Relaxed structures: BeZnSe2

Films of BeZnSe2 with (110) faces were cut to different thicknesses. Each has the bulk's composition, and bare surfaces. The in-plane lattice was held at the bulk's, and all atoms relaxed.

The (110) surface of BeZnSe2 (I-42d), 3.9 Å film, relaxed in PBE (VASP):
8
Lattice="6.6404 -0.0016 0 -2.1182 6.2935 0 0 0 15.1956" pbc="T T F"
Se 2.441 5.247 6.314
Se 0.225 2.378 6.637
Zn 6.451 0.08 7.32
Be 2.117 3.306 7.253
Zn 3.131 0.08 7.875
Be 5.437 3.306 7.942
Se 3.545 2.377 8.559
Se -0.88 5.247 8.881

The (110) surface of BeZnSe2 (I-42d), 5.8 Å film, relaxed in PBE (VASP):
12
Lattice="6.6404 -0.0016 0 -2.1182 6.2935 0 0 0 17.1332" pbc="T T F"
Se 2.294 5.352 6.382
Se 0.126 2.51 6.627
Zn 6.464 0.144 7.037
Be 2.111 3.305 7.039
Se 3.553 2.346 8.37
Be -0.921 3.048 8.567
Zn 1.391 6.157 8.567
Se -0.948 5.324 8.763
Be 6.442 0.09 10.094
Zn 2.067 3.266 10.097
Se -0.077 2.226 10.506
Se 2.441 5.558 10.752

The (110) surface of BeZnSe2 (I-42d), 7.8 Å film, relaxed in PBE (VASP):
16
Lattice="6.6404 -0.0016 0 -2.1182 6.2935 0 0 0 19.0708" pbc="T T F"
Se 2.27 5.341 6.358
Se 0.115 2.502 6.591
Zn 6.411 0.153 7.069
Be 2.067 3.325 7.122
Zn 1.297 6.191 8.449
Se 3.511 2.385 8.459
Be -0.957 3.084 8.463
Se -1.005 5.334 8.752
Se 0.054 2.187 10.318
Zn 2.356 3.044 10.622
Se 2.452 5.532 10.612
Be -2.016 6.231 10.608
Be 3.126 0.179 11.949
Zn 5.352 3.3 12.001
Se -0.944 5.648 12.48
Se 3.329 2.195 12.713

The (110) surface of BeZnSe2 (I-42d), 9.7 Å film, relaxed in PBE (VASP):
20
Lattice="6.6404 -0.0016 0 -2.1182 6.2935 0 0 0 21.0084" pbc="T T F"
Se 2.24 5.365 6.358
Se 0.095 2.519 6.626
Zn 6.389 0.164 7.045
Be 2.053 3.347 7.109
Se 3.506 2.397 8.427
Be -0.971 3.097 8.511
Zn 1.296 6.205 8.481
Se -1.01 5.346 8.714
Se 0.016 2.21 10.383
Zn 2.332 3.095 10.504
Be -2.04 6.237 10.504
Se 2.433 5.572 10.626
Se -0.867 5.545 12.295
Zn -0.946 3.086 12.527
Be 1.277 6.225 12.497
Se 3.368 2.205 12.581
Be 2.005 3.279 13.9
Zn 6.403 0.184 13.963
Se 2.165 5.399 14.382
Se 0.151 2.459 14.65
